Relaxed structures: W2MoO9

In W2MoO9, every W atom was replaced by Cr, Te or Re. Each began in the structure of W2MoO9, and the atoms and the lattice relaxed within its symmetry.

Cr2MoO9 (Cmmm), spin-polarized, unstable to distortion according to a learned potential, relaxed in PBEsol (GPAW):
{"group": "Cmmm", "cell": {"a": 6.97, "b": 12.508, "c": 3.671}, "sites": [["Cr", "4e", 0.25, 0.25, 0], ["Mo", "2b", 0, 0.5, 0], ["O", "2c", 0, 0.5, 0.5], ["O", "4f", 0.25, 0.25, 0.5], ["O", "4i", 0, 0.2194, 0], ["O", "8p", 0.1847, 0.3894, 0]]}

Te2MoO9 (Cmmm), unstable to distortion according to a learned potential, relaxed in PBEsol (GPAW):
{"group": "Cmmm", "cell": {"a": 7.225, "b": 12.686, "c": 3.781}, "sites": [["Mo", "2b", 0, 0.5, 0], ["O", "2c", 0, 0.5, 0.5], ["O", "4f", 0.25, 0.25, 0.5], ["O", "4i", 0, 0.1987, 0], ["O", "8p", 0.1849, 0.3949, 0], ["Te", "4e", 0.25, 0.25, 0]]}

Re2MoO9 (Cmmm), relaxed in PBEsol (GPAW):
{"group": "Cmmm", "cell": {"a": 7.305, "b": 12.741, "c": 3.752}, "sites": [["Mo", "2b", 0, 0.5, 0], ["O", "2c", 0, 0.5, 0.5], ["O", "4f", 0.25, 0.25, 0.5], ["O", "4i", 0, 0.215, 0], ["O", "8p", 0.1787, 0.3903, 0], ["Re", "4e", 0.25, 0.25, 0]]}
